Relaxed structures: MoReP2Cl2

Hydrostatic pressure was applied to MoReP2Cl2. The atoms and the lattice relaxed at each pressure.

MoReP2Cl2 (P-6m2), at 1 GPa, relaxed in PBE+D3(BJ):
{"group": "P-6m2", "cell": {"a": 2.975, "c": 12.695}, "sites": [["Cl", "2i", "2/3", "1/3", 0.3532], ["Mo", "1e", "2/3", "1/3", 0], ["P", "2h", "1/3", "2/3", 0.1386], ["Re", "1d", "1/3", "2/3", 0.5]]}

MoReP2Cl2 (P-6m2), at 2 GPa, relaxed in PBE+D3(BJ):
{"group": "P-6m2", "cell": {"a": 2.968, "c": 12.576}, "sites": [["Cl", "2i", "2/3", "1/3", 0.352], ["Mo", "1e", "2/3", "1/3", 0], ["P", "2h", "1/3", "2/3", 0.1397], ["Re", "1d", "1/3", "2/3", 0.5]]}

MoReP2Cl2 (P-6m2), at 3 GPa, relaxed in PBE+D3(BJ):
{"group": "P-6m2", "cell": {"a": 2.962, "c": 12.472}, "sites": [["Cl", "2i", "2/3", "1/3", 0.3509], ["Mo", "1e", "2/3", "1/3", 0], ["P", "2h", "1/3", "2/3", 0.1407], ["Re", "1d", "1/3", "2/3", 0.5]]}

MoReP2Cl2 (P-6m2), at 4 GPa, relaxed in PBE+D3(BJ):
{"group": "P-6m2", "cell": {"a": 2.956, "c": 12.38}, "sites": [["Cl", "2i", "2/3", "1/3", 0.35], ["Mo", "1e", "2/3", "1/3", 0], ["P", "2h", "1/3", "2/3", 0.1415], ["Re", "1d", "1/3", "2/3", 0.5]]}
